Magnetic moments of MgFe6GaGe5 (P-6m2)

The starting structure is that of ScMn6GaGe5 (P-6m2), with Mn replaced by Fe, and Sc replaced by Mg.

VASP relaxed the atoms and the lattice in PBE, with PBE PAW potentials (Mg, Fe_pv, Ga_d, Ge_d), a 520 eV cutoff, Gaussian smearing of 0.1 eV and 6×6×2 k-points along the computed cell's own vectors. The spins are collinear and spin–orbit coupling is left out, so no moment has an orbital part. An atom's moment is the part within a sphere round it, so the atoms' moments needn't add up to the cell's. In a test, such moments on V to Ni lay typically 0.2 to 0.4 μB from measured ordered moments. In a test, a search of spin orders like the one below ended with antiparallel spins for three in four known antiferromagnets, and with parallel ones for seven in eight ferromagnets.

Computing times, on virtual CPUs of a shared server
Method | k-points | Work | Runs | Total CPU time
PBE (VASP) | 6×6×2 | 1 cell of 26 atoms, relaxed | 8 | 4.8 h
A total includes any relaxation, mostly from another method's geometry, and further runs for band edges, spin states, other properties or references, whose cells and meshes can differ.

The PBE formation energy is against the pure elements, each relaxed by the same method, and has no fitted corrections. In a test on known compounds, such values lay typically 0.05 eV per atom from measured enthalpies, and over 0.18 in one case of ten. It doesn't show whether the crystal is stable against other compounds.

The crystal is hexagonal (P-6m2). Its 26-atom cell in JSON:
{"lattice_angstrom": [[5.0114, 0.0, 0.0], [-2.5057, 4.34, 0.0], [0.0, 0.0, 16.244]], "species": ["Mg", "Mg", "Fe", "Fe", "Fe", "Fe", "Fe", "Fe", "Fe", "Fe", "Fe", "Fe", "Fe", "Fe", "Ga", "Ga", "Ge", "Ge", "Ge", "Ge", "Ge", "Ge", "Ge", "Ge", "Ge", "Ge"], "fractional": [[0.0, 0.0, 0.0], [0.0, 0.0, 0.5], [0.4997, 0.9994, 0.3763], [0.0006, 0.5003, 0.3763], [0.4997, 0.5003, 0.3763], [0.4997, 0.9994, 0.1237], [0.0006, 0.5003, 0.1237], [0.4997, 0.5003, 0.1237], [0.4997, 0.9994, 0.8763], [0.0006, 0.5003, 0.8763], [0.4997, 0.5003, 0.8763], [0.4997, 0.9994, 0.6237], [0.0006, 0.5003, 0.6237], [0.4997, 0.5003, 0.6237], [0.6667, 0.3333, 0.25], [0.6667, 0.3333, 0.75], [0.3333, 0.6667, 0.0], [0.6667, 0.3333, 0.0], [0.0, 0.0, 0.3297], [0.0, 0.0, 0.1703], [0.3333, 0.6667, 0.25], [0.3333, 0.6667, 0.5], [0.6667, 0.3333, 0.5], [0.0, 0.0, 0.8297], [0.0, 0.0, 0.6703], [0.3333, 0.6667, 0.75]]}

Spin moments in μB, in the same order of atoms:
PBE: 0.01 −0.01 1.63 1.63 1.63 −1.63 −1.63 −1.63 −1.63 −1.63 −1.63 1.63 1.63 1.63 0.00 0.00 0.06 0.06 −0.07 0.07 0.00 −0.06 −0.06 0.07 −0.07 0.00

Property | Method and value
Net spin moment of the 26-atom cell | PBE gives 0.00 μB
Formation energy | PBE gives −0.174 eV/atom
Volume | PBE gives 13.59 Å³ per atom

In PBE the state given has antiparallel spins that cancel, and no gap or one of under 0.1 eV. Its spins started with sizes of 3 μB on Fe. The cell was doubled to hold this order. The crystal was first relaxed from a start with parallel spins, and two other patterns of signs were then tried at that geometry. The lower lay 11 meV per atom of Fe below the first state, so it was relaxed in its turn and is the one given. The first had parallel spins, with a net moment of 18.02 μB for this cell. An order that wasn't tried may lie lower. The relaxation kept the symmetry of the atoms and their starting spins. Any distortions of under 0.02 Å were then averaged out.